Computed properties of Li2ZnSnS3Se (P1)

This crystal was derived from Cu2ZnSnS3Se (P1) by replacing Cu by Li.

How was it computed?
r2SCAN: meta-GGA DFT, gave the structure
HSE06: hybrid DFT, relaxed for itself
PBEsol: plane-wave DFT, relaxed for itself

Computing times, on virtual CPUs of a shared Intel Xeon server
Method | k-points | One run
r2SCAN | 5×5×5 | 2.3 min on 1 CPU
PBEsol | 5×5×5 | 2.1 min on 1 CPU
r2SCAN+SOC | 5×5×5 | 4.3 min on 2 CPUs
HSE06 | 3×3×3 | 1.7 min on 1 CPU
HSEsol | 3×3×3 | 96 s on 1 CPU
One run is the wall time to compute the 8-atom cell from scratch, at fixed geometry with those k-points, plus any analysis of its bands, orbitals and charges, which differs between methods. Semilocal runs correct the energies, forces and stresses of HSE06 and HSEsol for a coarse k-mesh, and a single run's time leaves them out.

The formation energy's elemental references include the S8 molecule. The HSE06 k-mesh is coarse, which can put its gap about 0.05 eV off.

What does the calculation predict?
Band gap (eV): r2SCAN gives 2.48, HSE06 gives 3.12, PBEsol gives 1.94
Formation energy (eV/atom): r2SCAN gives −1.039, HSE06 gives −0.997, PBEsol gives −0.884
Volume per atom (Å³): r2SCAN gives 22.15, HSE06 gives 22.25, PBEsol gives 21.74
Mean static permittivity: PBEsol gives 8.3
Bulk modulus (GPa): PBEsol gives 40
Harmonic-mean electron mass (m_e): r2SCAN gives 0.373, HSE06 gives 0.349, PBEsol gives 0.316

In r2SCAN the gap is direct; the valence edge is mainly S p and Se p.

What is known of its stability?
At 0 K, r2SCAN finds no imaginary vibration at the zone centre.

Where are the atoms?
data_Li2ZnSnS3Se
_symmetry_space_group_name_H-M 'P1'
_symmetry_Int_Tables_number 1
_cell_length_a 5.677
_cell_length_b 5.735
_cell_length_c 6.753
_cell_angle_alpha 114.67
_cell_angle_beta 114.8
_cell_angle_gamma 90.01
loop_
_atom_site_label
_atom_site_fract_x
_atom_site_fract_y
_atom_site_fract_z
S1 0.6261 0.6268 0.7456
S2 0.3815 0.8622 0.2334
S3 0.877 0.3894 0.2328
Li1 0.0003 0.9975 0.0031
Li2 0.7376 0.2577 0.4759
Zn1 0.5161 0.5141 0.9961
Se1 0.1363 0.1412 0.7525
Sn1 0.2591 0.7507 0.4904